Tetragonal Sr2CaNAs from first principles

The starting structure is a calculated one from the Alexandria database (agm001642202).

VASP relaxed the cell in r2SCAN, with PBE PAW potentials (N, Ca_sv, As, Sr_sv), a 520 eV cutoff, Gaussian smearing of 0.1 eV. That geometry also served for the hybrid HSE06 (VASP). A copy was also relaxed with PBEsol (Quantum ESPRESSO).

Computing times, on virtual CPUs of a shared Intel Xeon server
Method | k-points | One run
r2SCAN (VASP) | 8×8×8 | not given
r2SCAN (GPAW) | 8×8×8 | 4.4 min on 8 CPUs
PBEsol (Quantum ESPRESSO) | 8×8×8 | not given
MS2 (VASP) | 8×8×8 | not given
HSE06 (VASP) | 4×4×5 | not given
B1WC (VASP) | 3×3×3 | not given
One run is the wall time to compute the 5-atom cell from scratch, at fixed geometry with those k-points, plus any analysis of its bands, orbitals and charges, which differs between methods. Semilocal runs correct the energies, forces and stresses of B1WC (VASP) for a coarse k-mesh, and a single run's time leaves them out.

A machine-learned potential finds that this structure, once disturbed, distorts and gains at least 23 meV per atom.

Property | Method and value
Band gap (eV) | r2SCAN gives 0.57, HSE06 gives 0.94, PBEsol gives 0.15
Formation energy (eV/atom) | r2SCAN gives −1.143, PBEsol gives −1.013
Volume per atom (Å³) | r2SCAN gives 24.82, PBEsol gives 24.05
Harmonic-mean electron mass (m_e) | r2SCAN gives 0.172
Harmonic-mean hole mass (m_e) | r2SCAN gives 0.24

In r2SCAN the gap is direct; the valence edge is mainly N p.

At 0 K, the machine-learned potential PET-OMat-S finds it unstable, with imaginary vibration in a supercell of 40 atoms (down to 65i cm⁻¹).

data_Sr2CaNAs
_symmetry_space_group_name_H-M 'P4/mmm'
_symmetry_Int_Tables_number 123
_cell_length_a 5.097
_cell_length_b 5.097
_cell_length_c 4.775
_cell_angle_alpha 90
_cell_angle_beta 90
_cell_angle_gamma 90
loop_
_atom_site_label
_atom_site_fract_x
_atom_site_fract_y
_atom_site_fract_z
N1 0 0 0.5
Ca1 0 0 0
As1 0.5 0.5 0
Sr1 0 0.5 0.5

Sr has 4 As at 3.49 and 2 N at 2.55 Å; Ca has 4 As at 3.60 and 2 N at 2.39 Å.